Relaxed structures: Mn2CoGe

Hydrostatic pressure was applied to Mn2CoGe. The atoms and the lattice relaxed at each pressure.

Mn2CoGe (F-43m), at 4 GPa, spin-polarized, relaxed in r2SCAN (our DFT code) (doubtful):
{"group": "F-43m", "cell": {"a": 5.737}, "sites": [["Co", "4b", 0, 0, 0.5], ["Ge", "4c", 0.25, 0.25, 0.25], ["Mn", "4a", 0, 0, 0], ["Mn", "4d", 0.25, 0.25, 0.75]]}

Mn2CoGe (F-43m), at 4 GPa, spin-polarized, relaxed in PBEsol (GPAW):
{"group": "F-43m", "cell": {"a": 5.632}, "sites": [["Co", "4b", 0, 0, 0.5], ["Ge", "4d", 0.25, 0.25, 0.75], ["Mn", "4a", 0, 0, 0], ["Mn", "4c", 0.25, 0.25, 0.25]]}

Mn2CoGe (F-43m), at 4 GPa, spin-polarized, relaxed in LDA (VASP):
{"group": "F-43m", "cell": {"a": 5.559}, "sites": [["Co", "4b", 0, 0, 0.5], ["Ge", "4d", 0.25, 0.25, 0.75], ["Mn", "4a", 0, 0, 0], ["Mn", "4c", 0.25, 0.25, 0.25]]}

Mn2CoGe (F-43m), at 4 GPa, spin-polarized, relaxed in HSE06 (our DFT code) (doubtful):
{"group": "F-43m", "cell": {"a": 5.936}, "sites": [["Co", "4b", 0, 0, 0.5], ["Ge", "4d", 0.25, 0.25, 0.75], ["Mn", "4a", 0, 0, 0], ["Mn", "4c", 0.25, 0.25, 0.25]]}

Mn2CoGe (F-43m), at 8 GPa, spin-polarized, relaxed in r2SCAN (our DFT code) (doubtful):
{"group": "F-43m", "cell": {"a": 5.689}, "sites": [["Co", "4b", 0, 0, 0.5], ["Ge", "4d", 0.25, 0.25, 0.75], ["Mn", "4a", 0, 0, 0], ["Mn", "4c", 0.25, 0.25, 0.25]]}

Mn2CoGe (F-43m), at 8 GPa, spin-polarized, relaxed in PBEsol (GPAW):
{"group": "F-43m", "cell": {"a": 5.602}, "sites": [["Co", "4b", 0, 0, 0.5], ["Ge", "4c", 0.25, 0.25, 0.25], ["Mn", "4a", 0, 0, 0], ["Mn", "4d", 0.25, 0.25, 0.75]]}

Mn2CoGe (F-43m), at 8 GPa, spin-polarized, relaxed in LDA (VASP):
{"group": "F-43m", "cell": {"a": 5.533}, "sites": [["Co", "4b", 0, 0, 0.5], ["Ge", "4d", 0.25, 0.25, 0.75], ["Mn", "4a", 0, 0, 0], ["Mn", "4c", 0.25, 0.25, 0.25]]}

Mn2CoGe (F-43m), at 12 GPa, spin-polarized, relaxed in r2SCAN (our DFT code) (doubtful):
{"group": "F-43m", "cell": {"a": 5.648}, "sites": [["Co", "4b", 0, 0, 0.5], ["Ge", "4c", 0.25, 0.25, 0.25], ["Mn", "4a", 0, 0, 0], ["Mn", "4d", 0.25, 0.25, 0.75]]}

Mn2CoGe (F-43m), at 12 GPa, spin-polarized, relaxed in PBEsol (GPAW):
{"group": "F-43m", "cell": {"a": 5.575}, "sites": [["Co", "4b", 0, 0, 0.5], ["Ge", "4d", 0.25, 0.25, 0.75], ["Mn", "4a", 0, 0, 0], ["Mn", "4c", 0.25, 0.25, 0.25]]}

Mn2CoGe (F-43m), at 12 GPa, spin-polarized, relaxed in LDA (VASP):
{"group": "F-43m", "cell": {"a": 5.508}, "sites": [["Co", "4b", 0, 0, 0.5], ["Ge", "4d", 0.25, 0.25, 0.75], ["Mn", "4a", 0, 0, 0], ["Mn", "4c", 0.25, 0.25, 0.25]]}

Mn2CoGe (F-43m), at 16 GPa, spin-polarized, relaxed in r2SCAN (our DFT code) (doubtful):
{"group": "F-43m", "cell": {"a": 5.611}, "sites": [["Co", "4b", 0, 0, 0.5], ["Ge", "4c", 0.25, 0.25, 0.25], ["Mn", "4a", 0, 0, 0], ["Mn", "4d", 0.25, 0.25, 0.75]]}

Mn2CoGe (F-43m), at 16 GPa, spin-polarized, relaxed in PBEsol (GPAW):
{"group": "F-43m", "cell": {"a": 5.549}, "sites": [["Co", "4b", 0, 0, 0.5], ["Ge", "4c", 0.25, 0.25, 0.25], ["Mn", "4a", 0, 0, 0], ["Mn", "4d", 0.25, 0.25, 0.75]]}

Mn2CoGe (F-43m), at 16 GPa, spin-polarized, relaxed in LDA (VASP):
{"group": "F-43m", "cell": {"a": 5.484}, "sites": [["Co", "4b", 0, 0, 0.5], ["Ge", "4d", 0.25, 0.25, 0.75], ["Mn", "4a", 0, 0, 0], ["Mn", "4c", 0.25, 0.25, 0.25]]}

Mn2CoGe (F-43m), at 16 GPa, spin-polarized, relaxed in HSE06 (our DFT code) (doubtful):
{"group": "F-43m", "cell": {"a": 5.811}, "sites": [["Co", "4b", 0, 0, 0.5], ["Ge", "4c", 0.25, 0.25, 0.25], ["Mn", "4a", 0, 0, 0], ["Mn", "4d", 0.25, 0.25, 0.75]]}
